Relaxed structures: Li2NbOsO6

In Li2NbOsO6, one Li atom in 8 (site 1 of 2) was replaced by Pd or Pt. All runs used one cell of 40 atoms, in which the atoms and the lattice relaxed.

Pd substituting for Li (site 1 of 2) in Li2NbOsO6 (R3), 1 in 8, relaxed in LDA (Quantum ESPRESSO):
{"group": "R3", "cell": {"a": 10.17, "c": 13.553}, "sites": [["Li", "3a", 0, 0, 0.2197], ["Li", "9b", 0.0068, 0.5031, 0.2195], ["Li", "9b", 0.1679, 0.3365, 0.0482], ["Nb", "3a", 0, 0, 0.4968], ["Nb", "9b", 0.1659, 0.8257, 0.83], ["O", "9b", 0.0014, 0.8125, 0.2507], ["O", "9b", 0.0203, 0.8542, 0.9204], ["O", "9b", 0.0245, 0.3528, 0.9172], ["O", "9b", 0.0276, 0.1717, 0.4156], ["O", "9b", 0.0304, 0.6729, 0.4146], ["O", "9b", 0.1397, 0.471, 0.41], ["O", "9b", 0.1613, 0.0171, 0.0852], ["O", "9b", 0.1728, 0.1417, 0.5803], ["Os", "3a", 0, 0, 0.0012], ["Os", "9b", 0.164, 0.3341, 0.3296], ["Pd", "3a", 0, 0, 0.7958]]}

Pt substituting for Li (site 1 of 2) in Li2NbOsO6 (R3), 1 in 8, relaxed in LDA (Quantum ESPRESSO):
{"group": "R3", "cell": {"a": 10.186, "c": 13.561}, "sites": [["Li", "3a", 0, 0, 0.2091], ["Li", "9b", 0.0106, 0.5096, 0.7146], ["Li", "9b", 0.1703, 0.8293, 0.5516], ["Nb", "3a", 0, 0, 0.4841], ["Nb", "9b", 0.1644, 0.8263, 0.8348], ["O", "9b", 0.0018, 0.8118, 0.2534], ["O", "9b", 0.0118, 0.1661, 0.4178], ["O", "9b", 0.0222, 0.3549, 0.9191], ["O", "9b", 0.0272, 0.8583, 0.9223], ["O", "9b", 0.0317, 0.6799, 0.422], ["O", "9b", 0.1557, 0.4856, 0.4181], ["O", "9b", 0.1612, 0.1479, 0.5929], ["O", "9b", 0.1632, 0.0256, 0.0856], ["Os", "3a", 0, 0, 0.9998], ["Os", "9b", 0.0045, 0.4985, 0.0007], ["Pt", "3a", 0, 0, 0.6863]]}
